Trigonal Sc2BiAs from first principles

This crystal was derived from Sc2PAs (R-3m) by replacing P by Bi.

How was it computed?
Structure relaxed by r2SCAN in the program VASP. Relaxed separately: PBEsol (VASP) and the machine-learned potential PET-OMAD-S.

Computing times, on virtual CPUs of a shared Intel Xeon server
Method | k-points | One run
r2SCAN (VASP) | 12×12×12 | 3.4 min on 2 CPUs
PBEsol (VASP) | 12×12×12 | 2.7 min on 1 CPU
LAK (VASP) | 12×12×12 | 9.5 min on 1 CPU
r2SCAN-L (VASP) | 12×12×12 | 3.8 min on 1 CPU
HSE06 (VASP) | 10×10×10 | 25 min on 16 CPUs
PET-OMAD-S | n/a | under 1 s on 1 CPU
One run is the wall time to compute the 4-atom cell from scratch, at fixed geometry with those k-points, plus any analysis of its bands, orbitals and charges, which differs between methods. HSE06 (VASP) takes its exact exchange from every second k-point along each axis.

The thermal expansion is from quasi-harmonic theory to first order, for the perfect crystal. Against 85 measured crystals, PBEsol's mean coefficient was typically 8% off in insulators and 12% in metals, mostly too low, and one time in ten a quarter off or more. The phonons were computed in supercells, with k-meshes of their own and a smearing of 0.3 eV. The heat capacity is that of harmonic phonons and any free electrons at the static lattice, with the work of expansion. Against 97 measured crystals, PBEsol's heat capacity was typically 1.5% off, and one time in ten 5% or more.

Where are the atoms?
Trigonal, R-3m (No. 166, hexagonal axes), with a = 4.026 Å, c = 20.240 Å
Bi 3b (0, 0, 1/2)
Sc 6c (0, 0, 0.2591)
As 3a (0, 0, 0)

What is known of its stability?
At 0 K, PBEsol finds no imaginary vibration at the zone centre.

What does the calculation predict?
Property | r2SCAN | PBEsol | PET-OMAD-S
Formation energy (eV/atom) | −1.209 | −1.054 | n/a
Volume per atom (Å³) | 23.68 | 22.84 | 22.81
Mean linear thermal expansion coefficient at 300 K (10⁻⁶/K) | n/a | 11.2 | n/a
Heat capacity at constant pressure at 300 K (J/(K·mol of atoms)) | n/a | 24.2 | n/a

It has no band gap in r2SCAN, and the states at the Fermi level are mainly Sc d and Bi p. It has none in HSE06 either.